Relaxed structures: Ca2Rh3Ni

One point defect at a time was put into Ca2Rh3Ni: C interstitial; H interstitial. The perfect cell has 24 atoms. Its lattice was held, and the atoms relaxed.

A neutral C interstitial in Ca2Rh3Ni (R-3m), 24-atom cell, relaxed in r2SCAN:
{"group": "R3m", "cell": {"a": 10.617, "c": 12.468}, "sites": [["C", "3a", 0, 0, 0.6146], ["Ca", "3a", 0, 0, 0.126], ["Ca", "3a", 0, 0, 0.8771], ["Ca", "9b", 0.1668, 0.3336, 0.4609], ["Ca", "9b", 0.1681, 0.3363, 0.2098], ["Ni", "3a", 0, 0, 0.4767], ["Ni", "9b", 0.1699, 0.3398, 0.8379], ["Rh", "9b", 0.0921, 0.1841, 0.6764], ["Rh", "9b", 0.1683, 0.0842, 0.3285], ["Rh", "18c", 0.0028, 0.2488, 0.003]]}

A neutral C interstitial in Ca2Rh3Ni (R-3m), 24-atom cell, relaxed in PBEsol:
{"group": "R3m", "cell": {"a": 10.527, "c": 12.43}, "sites": [["C", "3a", 0, 0, 0.6129], ["Ca", "3a", 0, 0, 0.1251], ["Ca", "3a", 0, 0, 0.8768], ["Ca", "9b", 0.1667, 0.3334, 0.4602], ["Ca", "9b", 0.1685, 0.337, 0.2094], ["Ni", "3a", 0, 0, 0.475], ["Ni", "9b", 0.1699, 0.3399, 0.8372], ["Rh", "9b", 0.0918, 0.1837, 0.6763], ["Rh", "9b", 0.1683, 0.0842, 0.3273], ["Rh", "18c", 0.0027, 0.2486, 0.0025]]}

A neutral H interstitial in Ca2Rh3Ni (R-3m), 24-atom cell, relaxed in r2SCAN:
25
Lattice="0 6.1295 4.1561 -5.3083 -3.0647 4.1561 5.3083 -3.0647 4.1561" pbc="T T T"
Rh -1.328 0.681 2.103
Rh 1.328 0.681 2.103
Ca -2.65 -1.601 3.662
Ca 2.65 -1.601 3.662
Ca 0 2.991 3.674
Ni 0 -3.09 4.241
Ni -2.663 1.447 4.173
Ni 2.663 1.447 4.173
Ni 0 6.046 4.181
Ca 0 -0.055 4.707
Rh -1.388 2.239 6.227
Rh 1.388 2.239 6.227
Rh -1.331 -2.378 6.263
Rh 1.331 -2.378 6.263
Rh -2.671 -0.093 6.254
Rh 2.671 -0.093 6.254
Rh -3.986 2.218 6.252
Rh 3.986 2.218 6.252
Rh 0 4.529 6.25
H 0 1.915 7.21
Ca 0 -0.18 7.845
Ca -2.634 1.469 8.833
Ca 2.634 1.469 8.833
Ca 0 -3.182 8.865
Rh 0 1.449 10.441

A neutral H interstitial in Ca2Rh3Ni (R-3m), 24-atom cell, relaxed in PBEsol:
25
Lattice="0 6.0775 4.1433 -5.2633 -3.0388 4.1433 5.2633 -3.0388 4.1433" pbc="T T T"
Rh -1.317 0.676 2.096
Rh 1.317 0.676 2.096
Ca -2.628 -1.586 3.648
Ca 2.628 -1.586 3.648
Ca 0 2.967 3.658
Ni 0 -3.056 4.223
Ni -2.64 1.435 4.161
Ni 2.64 1.435 4.161
Ni 0 5.996 4.167
Ca 0 -0.052 4.697
Rh -1.32 -2.359 6.243
Rh 1.32 -2.359 6.243
Rh -2.647 -0.09 6.235
Rh 2.647 -0.09 6.235
Rh -3.952 2.199 6.234
Rh -1.372 2.226 6.207
Rh 1.372 2.226 6.207
Rh 3.952 2.199 6.234
Rh 0 4.49 6.229
H 0 1.876 7.202
Ca 0 -0.19 7.819
Ca 0 -3.156 8.839
Ca -2.608 1.457 8.807
Ca 2.608 1.457 8.807
Rh 0 1.439 10.405
